Relaxed structures: Ga2AlB3P6

In Ga2AlB3P6, every Al atom was replaced by Sc or In. Each began in the structure of Ga2AlB3P6, and the atoms and the lattice relaxed within its symmetry.

Ga2AlB3P6 (P3m1), unstable to distortion according to a learned potential, relaxed in rev-vdW-DF2 (VASP):
{"group": "P3m1", "cell": {"a": 3.243, "c": 22.416}, "sites": [["Al", "1a", 0, 0, 0.4635], ["B", "1a", 0, 0, 0.0872], ["B", "1a", 0, 0, 0.2447], ["B", "1a", 0, 0, 0.9281], ["Ga", "1a", 0, 0, 0.6162], ["Ga", "1a", 0, 0, 0.7771], ["P", "1b", "1/3", "2/3", 0.2455], ["P", "1b", "1/3", "2/3", 0.5403], ["P", "1b", "1/3", "2/3", 0.9291], ["P", "1c", "2/3", "1/3", 0.087], ["P", "1c", "2/3", "1/3", 0.3926], ["P", "1c", "2/3", "1/3", 0.6887]]}

Ga2ScB3P6 (P3m1), unstable to distortion according to a learned potential, relaxed in rev-vdW-DF2 (VASP):
{"group": "P3m1", "cell": {"a": 3.315, "c": 20.603}, "sites": [["B", "1a", 0, 0, 0.0695], ["B", "1a", 0, 0, 0.2364], ["B", "1a", 0, 0, 0.8963], ["Ga", "1a", 0, 0, 0.6354], ["Ga", "1a", 0, 0, 0.792], ["P", "1b", "1/3", "2/3", 0.2377], ["P", "1b", "1/3", "2/3", 0.5629], ["P", "1b", "1/3", "2/3", 0.9154], ["P", "1c", "2/3", "1/3", 0.068], ["P", "1c", "2/3", "1/3", 0.3887], ["P", "1c", "2/3", "1/3", 0.7222], ["Sc", "1a", 0, 0, 0.4755]]}

Ga2ScB3P6 (P3m1), held on the lattice of Ga2AlB3P6, relaxed in rev-vdW-DF2 (VASP):
{"group": "P3m1", "cell": {"a": 3.243, "c": 22.416}, "sites": [["B", "1a", 0, 0, 0.0572], ["B", "1a", 0, 0, 0.2421], ["B", "1a", 0, 0, 0.8877], ["Ga", "1a", 0, 0, 0.6402], ["Ga", "1a", 0, 0, 0.7911], ["P", "1b", "1/3", "2/3", 0.2426], ["P", "1b", "1/3", "2/3", 0.5681], ["P", "1b", "1/3", "2/3", 0.9069], ["P", "1c", "2/3", "1/3", 0.0565], ["P", "1c", "2/3", "1/3", 0.4019], ["P", "1c", "2/3", "1/3", 0.721], ["Sc", "1a", 0, 0, 0.4847]]}
